Relaxed structures: SnSiO4

Hydrostatic pressure was applied to SnSiO4. The atoms and the lattice relaxed at each pressure.

SnSiO4 (P2), at 1.5 GPa, relaxed in PBEsol (Quantum ESPRESSO):
{"group": "P2", "cell": {"a": 5.722, "b": 5.116, "c": 8.298, "beta": 97.75}, "sites": [["O", "2e", 0.0173, 0.3702, 0.2906], ["O", "2e", 0.1297, 0.9372, 0.1632], ["O", "2e", 0.2149, 0.7903, 0.5011], ["O", "2e", 0.2778, 0.3949, 0.0383], ["O", "2e", 0.3904, 0.7543, 0.8429], ["O", "2e", 0.4744, 0.2391, 0.3177], ["Si", "1c", 0.5, 0.5803, 0], ["Si", "2e", 0.2215, 0.2366, 0.1981], ["Sn", "1d", 0.5, 0.002, 0.5], ["Sn", "2e", 0.075, 0.7362, 0.7112]]}

SnSiO4 (P2), at 3 GPa, relaxed in PBEsol (Quantum ESPRESSO):
{"group": "P2", "cell": {"a": 5.716, "b": 4.973, "c": 8.228, "beta": 97.67}, "sites": [["O", "2e", 0.0108, 0.3558, 0.2884], ["O", "2e", 0.14, 0.9233, 0.1594], ["O", "2e", 0.2144, 0.7863, 0.4993], ["O", "2e", 0.2766, 0.3983, 0.0348], ["O", "2e", 0.3904, 0.7694, 0.8416], ["O", "2e", 0.4732, 0.2512, 0.3182], ["Si", "1c", 0.5, 0.5906, 0], ["Si", "2e", 0.2231, 0.2335, 0.1955], ["Sn", "1d", 0.5, 0.0033, 0.5], ["Sn", "2e", 0.0746, 0.7352, 0.7117]]}

SnSiO4 (P2), at 4.5 GPa, relaxed in PBEsol (Quantum ESPRESSO):
{"group": "P2", "cell": {"a": 5.734, "b": 4.747, "c": 8.279, "beta": 98.53}, "sites": [["O", "2e", 0.0062, 0.3396, 0.2835], ["O", "2e", 0.1524, 0.9022, 0.1601], ["O", "2e", 0.2136, 0.7839, 0.4999], ["O", "2e", 0.2781, 0.3935, 0.0309], ["O", "2e", 0.3883, 0.7875, 0.8433], ["O", "2e", 0.4714, 0.2701, 0.3205], ["Si", "1c", 0.5, 0.5977, 0], ["Si", "2e", 0.2263, 0.2306, 0.193], ["Sn", "1d", 0.5, 0.007, 0.5], ["Sn", "2e", 0.0758, 0.7403, 0.7107]]}

SnSiO4 (P2), at 6 GPa, relaxed in PBEsol (Quantum ESPRESSO):
{"group": "P2", "cell": {"a": 6.381, "b": 3.592, "c": 8.991, "beta": 106.85}, "sites": [["O", "2e", 0.0049, 0.3208, 0.7514], ["O", "2e", 0.1915, 0.8238, 0.5085], ["O", "2e", 0.197, 0.8228, 0.2053], ["O", "2e", 0.3024, 0.3287, 0.0366], ["O", "2e", 0.384, 0.8001, 0.8401], ["O", "2e", 0.4494, 0.32, 0.3601], ["Si", "1c", 0.5, 0.5751, 0], ["Si", "2e", 0.2407, 0.3158, 0.1999], ["Sn", "1d", 0.5, 0.8195, 0.5], ["Sn", "2e", 0.0845, 0.8208, 0.6982]]}
